Relaxed structures: Zr2TiN

In Zr2TiN, every Ti atom was replaced by Nb, Hf or W. Each began in the structure of Zr2TiN, and the atoms and the lattice relaxed within its symmetry.

Zr2TiN (P63/mmc), relaxed in r2SCAN+D3(BJ)-ATM (our DFT code):
{"group": "P6_3/mmc", "cell": {"a": 3.193, "c": 15.078}, "sites": [["N", "2a", 0, 0, 0], ["Ti", "2d", "1/3", "2/3", 0.75], ["Zr", "4f", "1/3", "2/3", 0.0879]]}

Zr2TiN (P63/mmc), relaxed in MS-PBEl (VASP):
{"group": "P6_3/mmc", "cell": {"a": 3.205, "c": 15.168}, "sites": [["N", "2a", 0, 0, 0], ["Ti", "2d", "1/3", "2/3", 0.75], ["Zr", "4f", "1/3", "2/3", 0.0872]]}

Zr2TiN (P63/mmc), relaxed in HSE06 (our DFT code):
{"group": "P6_3/mmc", "cell": {"a": 3.191, "c": 15.07}, "sites": [["N", "2a", 0, 0, 0], ["Ti", "2d", "1/3", "2/3", 0.75], ["Zr", "4f", "1/3", "2/3", 0.0874]]}

Zr2TiN (P63/mmc), relaxed in HSEsol (our DFT code):
{"group": "P6_3/mmc", "cell": {"a": 3.17, "c": 14.958}, "sites": [["N", "2a", 0, 0, 0], ["Ti", "2d", "1/3", "2/3", 0.75], ["Zr", "4f", "1/3", "2/3", 0.0875]]}

Zr2NbN (P63/mmc), unstable to distortion according to a learned potential, relaxed in PBEsol (our DFT code):
{"group": "P6_3/mmc", "cell": {"a": 3.148, "c": 15.279}, "sites": [["N", "2a", 0, 0, 0], ["Nb", "2d", "1/3", "2/3", 0.75], ["Zr", "4f", "1/3", "2/3", 0.0862]]}

Zr2NbN (P63/mmc), unstable to distortion according to a learned potential, relaxed in r2SCAN+D3(BJ)-ATM (our DFT code):
{"group": "P6_3/mmc", "cell": {"a": 3.173, "c": 15.342}, "sites": [["N", "2a", 0, 0, 0], ["Nb", "2d", "1/3", "2/3", 0.75], ["Zr", "4f", "1/3", "2/3", 0.0869]]}

Zr2NbN (P63/mmc), unstable to distortion according to a learned potential, relaxed in MS-PBEl (VASP):
{"group": "P6_3/mmc", "cell": {"a": 3.178, "c": 15.398}, "sites": [["N", "2a", 0, 0, 0], ["Nb", "2d", "1/3", "2/3", 0.75], ["Zr", "4f", "1/3", "2/3", 0.0865]]}

Zr2NbN (P63/mmc), unstable to distortion according to a learned potential, relaxed in HSE06 (our DFT code):
{"group": "P6_3/mmc", "cell": {"a": 3.174, "c": 15.323}, "sites": [["N", "2a", 0, 0, 0], ["Nb", "2d", "1/3", "2/3", 0.75], ["Zr", "4f", "1/3", "2/3", 0.0864]]}

Zr2NbN (P63/mmc), unstable to distortion according to a learned potential, relaxed in HSEsol (our DFT code):
{"group": "P6_3/mmc", "cell": {"a": 3.151, "c": 15.234}, "sites": [["N", "2a", 0, 0, 0], ["Nb", "2d", "1/3", "2/3", 0.75], ["Zr", "4f", "1/3", "2/3", 0.0863]]}

Zr2HfN (P63/mmc), relaxed in PBEsol (our DFT code):
{"group": "P6_3/mmc", "cell": {"a": 3.21, "c": 15.558}, "sites": [["Hf", "2d", "1/3", "2/3", 0.75], ["N", "2a", 0, 0, 0], ["Zr", "4f", "1/3", "2/3", 0.0827]]}

Zr2HfN (P63/mmc), relaxed in r2SCAN+D3(BJ)-ATM (our DFT code):
{"group": "P6_3/mmc", "cell": {"a": 3.236, "c": 15.625}, "sites": [["Hf", "2d", "1/3", "2/3", 0.75], ["N", "2a", 0, 0, 0], ["Zr", "4f", "1/3", "2/3", 0.0834]]}

Zr2HfN (P63/mmc), relaxed in MS-PBEl (VASP):
{"group": "P6_3/mmc", "cell": {"a": 3.24, "c": 15.663}, "sites": [["Hf", "2d", "1/3", "2/3", 0.75], ["N", "2a", 0, 0, 0], ["Zr", "4f", "1/3", "2/3", 0.0832]]}

Zr2HfN (P63/mmc), relaxed in HSE06 (our DFT code):
{"group": "P6_3/mmc", "cell": {"a": 3.244, "c": 15.639}, "sites": [["Hf", "2d", "1/3", "2/3", 0.75], ["N", "2a", 0, 0, 0], ["Zr", "4f", "1/3", "2/3", 0.0824]]}

Zr2HfN (P63/mmc), relaxed in HSEsol (our DFT code):
{"group": "P6_3/mmc", "cell": {"a": 3.22, "c": 15.529}, "sites": [["Hf", "2d", "1/3", "2/3", 0.75], ["N", "2a", 0, 0, 0], ["Zr", "4f", "1/3", "2/3", 0.0825]]}

Zr2WN (P63/mmc), unstable to distortion according to a learned potential, relaxed in PBEsol (our DFT code):
{"group": "P6_3/mmc", "cell": {"a": 3.104, "c": 14.947}, "sites": [["N", "2a", 0, 0, 0], ["W", "2d", "1/3", "2/3", 0.75], ["Zr", "4f", "1/3", "2/3", 0.0893]]}

Zr2WN (P63/mmc), unstable to distortion according to a learned potential, relaxed in r2SCAN+D3(BJ)-ATM (our DFT code):
{"group": "P6_3/mmc", "cell": {"a": 3.128, "c": 14.98}, "sites": [["N", "2a", 0, 0, 0], ["W", "2d", "1/3", "2/3", 0.75], ["Zr", "4f", "1/3", "2/3", 0.0902]]}

Zr2WN (P63/mmc), unstable to distortion according to a learned potential, relaxed in MS-PBEl (VASP):
{"group": "P6_3/mmc", "cell": {"a": 3.134, "c": 14.985}, "sites": [["N", "2a", 0, 0, 0], ["W", "2d", "1/3", "2/3", 0.75], ["Zr", "4f", "1/3", "2/3", 0.0903]]}

Zr2WN (P63/mmc), unstable to distortion according to a learned potential, relaxed in HSE06 (our DFT code):
{"group": "P6_3/mmc", "cell": {"a": 3.121, "c": 15.018}, "sites": [["N", "2a", 0, 0, 0], ["W", "2d", "1/3", "2/3", 0.75], ["Zr", "4f", "1/3", "2/3", 0.0893]]}

Zr2WN (P63/mmc), unstable to distortion according to a learned potential, relaxed in HSEsol (our DFT code):
{"group": "P6_3/mmc", "cell": {"a": 3.099, "c": 14.935}, "sites": [["N", "2a", 0, 0, 0], ["W", "2d", "1/3", "2/3", 0.75], ["Zr", "4f", "1/3", "2/3", 0.0893]]}

Zr2HfN (P63/mmc), held on the lattice of Zr2TiN, relaxed in r2SCAN (our DFT code):
{"group": "P6_3/mmc", "cell": {"a": 3.203, "c": 15.132}, "sites": [["Hf", "2d", "1/3", "2/3", 0.75], ["N", "2a", 0, 0, 0], ["Zr", "4f", "1/3", "2/3", 0.0851]]}

Zr2HfN (P63/mmc), held on the lattice of Zr2TiN, relaxed in PBEsol (our DFT code):
{"group": "P6_3/mmc", "cell": {"a": 3.172, "c": 15.0}, "sites": [["Hf", "2d", "1/3", "2/3", 0.75], ["N", "2a", 0, 0, 0], ["Zr", "4f", "1/3", "2/3", 0.0848]]}

Zr2HfN (P63/mmc), held on the lattice of Zr2TiN, relaxed in r2SCAN+D3(BJ)-ATM (our DFT code):
{"group": "P6_3/mmc", "cell": {"a": 3.193, "c": 15.078}, "sites": [["Hf", "2d", "1/3", "2/3", 0.75], ["N", "2a", 0, 0, 0], ["Zr", "4f", "1/3", "2/3", 0.0853]]}

Zr2HfN (P63/mmc), held on the lattice of Zr2TiN, relaxed in MS-PBEl (VASP):
{"group": "P6_3/mmc", "cell": {"a": 3.206, "c": 15.168}, "sites": [["Hf", "2d", "1/3", "2/3", 0.75], ["N", "2a", 0, 0, 0], ["Zr", "4f", "1/3", "2/3", 0.0849]]}

Zr2HfN (P63/mmc), held on the lattice of Zr2TiN, relaxed in HSE06 (our DFT code):
{"group": "P6_3/mmc", "cell": {"a": 3.191, "c": 15.068}, "sites": [["Hf", "2d", "1/3", "2/3", 0.75], ["N", "2a", 0, 0, 0], ["Zr", "4f", "1/3", "2/3", 0.0845]]}

Zr2HfN (P63/mmc), held on the lattice of Zr2TiN, relaxed in HSEsol (our DFT code):
{"group": "P6_3/mmc", "cell": {"a": 3.17, "c": 14.955}, "sites": [["Hf", "2d", "1/3", "2/3", 0.75], ["N", "2a", 0, 0, 0], ["Zr", "4f", "1/3", "2/3", 0.0847]]}
